Trigonal HgZn3S3Te from first principles

This crystal was built from PbCd3S3Te (R3m; itself made from CdS by substitution) by replacing Cd by Zn, then replacing Pb by Hg.

Structure relaxed by r2SCAN in the program VASP. Also run on that structure: TASK (VASP). Relaxed separately: PBEsol (VASP) and the machine-learned potential PET-OMat-S.

Computing times, on virtual CPUs of a shared Intel Xeon server
Method | k-points | One run
r2SCAN (VASP) | 11×11×11 | 3 min on 16 CPUs
PBEsol (VASP) | 11×11×11 | 4.2 min on 2 CPUs
TASK (VASP) | 11×11×11 | 11 min on 8 CPUs
r2SCANh (VASP) | 4×4×4 | 9.7 min on 16 CPUs
HSE06 (VASP) | 4×4×4 | 5.6 min on 16 CPUs
PET-OMat-S | n/a | under 1 s on 1 CPU
One run is the wall time to compute the 8-atom cell from scratch, at fixed geometry with those k-points, plus any analysis of its bands, orbitals and charges, which differs between methods. Semilocal runs correct the energies, forces and stresses of r2SCANh (VASP) and HSE06 (VASP) for a coarse k-mesh, and a single run's time leaves them out.

Spin-orbit coupling is left out of the properties listed below, though the crystal holds Hg and Te. The formation energy's elemental references include the S8 molecule. TASK is a meta-GGA for band gaps, whose exchange depends strongly on the kinetic energy density, with LDA correlation.

Trigonal, R3m (No. 160, hexagonal axes), with a = 3.981 Å, c = 40.290 Å
S 3a (0, 0, 0.0558), 3a (0, 0, 0.5720), 3a (0, 0, 0.3137)
Zn 3a (0, 0, 0.9978), 3a (0, 0, 0.7398), 3a (0, 0, 0.2558)
Te 3a (0, 0, 0.8053)
Hg 3a (0, 0, 0.5099)

Hg has 1 S at 2.50 and 3 Te at 2.76 Å.

At 0 K, PET-OMat-S finds a vibration that is very soft or unstable.

Property | r2SCAN | PBEsol | PET-OMat-S | TASK
Band gap (eV) | 0.00 | 0.00 | n/a | 0.22
Formation energy (eV/atom) | −0.628 | −0.503 | −0.519 | n/a
Volume per atom (Å³) | 23.04 | 22.58 | 23.67 | n/a
Bulk modulus (GPa) | n/a | n/a | 54 | n/a

It has no band gap in r2SCAN. It has none in r2SCANh or HSE06 either.